Ag4Cu3AuSb4 (I-42m)

Ag4Cu3AuSb4 was built from AgCuSb (P4/nmm) by replacing 25% of the Cu by Au in an ordered pattern.

How was it computed?
r2SCAN: meta-GGA DFT (our DFT code), gave the structure
PBEsol: plane-wave DFT (our DFT code), relaxed for itself
PET-MAD-S 1.6: machine-learned potential, relaxed for itself

Computing times, on virtual CPUs of a shared AMD EPYC server
Method | k-points | One run
r2SCAN (our DFT code) | 5×5×5 | 97 s on 1 CPU
PBEsol (our DFT code) | 5×5×5 | 54 s on 1 CPU
TPSS (VASP) | 5×5×5 | not given
PET-MAD-S 1.6 | n/a | under 1 s on 1 CPU
One run is the wall time to compute the 12-atom cell from scratch, at fixed geometry with those k-points, plus any analysis of its bands, orbitals and charges, which differs between methods.

The density of states is a broadened average over interpolated bands, and can be 20% or more from the value at the Fermi level itself.

What does the calculation predict?
Property | Method and value
Formation energy (eV/atom) | r2SCAN gives 0.060, PBEsol gives 0.034, PET-MAD-S 1.6 gives 0.085
Volume per atom (Å³) | r2SCAN gives 19.48, PBEsol gives 18.84, PET-MAD-S 1.6 gives 19.54
Bulk modulus (GPa) | PBEsol gives 96
Density of states within 0.4 eV of E_F (states/eV per atom) | r2SCAN gives 0.31, PBEsol gives 0.30
Shear modulus (GPa) | PBEsol gives 19
Debye temperature from elasticity (K) | PBEsol gives 177

It has no band gap in r2SCAN, and the states at the Fermi level are mainly Sb p.

What is known of its stability?
At 0 K, r2SCAN finds no imaginary vibration at the zone centre, though PET-MAD-S 1.6 finds a vibration that is very soft or unstable. In r2SCAN it is unstable against its elements.

Where are the atoms?
The crystal is tetragonal (I-42m). Its primitive cell in extended XYZ format, in Å:
12
Lattice="-4.2626 4.2626 0 -4.2626 -4.2626 0 4.2626 0 6.4341" pbc="T T T"
Au 0 0 0
Cu -4.263 0 0
Cu -2.131 -2.131 0
Cu -2.131 2.131 0
Ag -6.337 0 1.807
Ag -2.188 0 1.807
Ag 0 2.075 4.627
Ag 0 -2.075 4.627
Sb 2.064 0 4.64
Sb -2.064 0 4.64
Sb -4.263 -2.064 1.794
Sb -4.263 2.064 1.794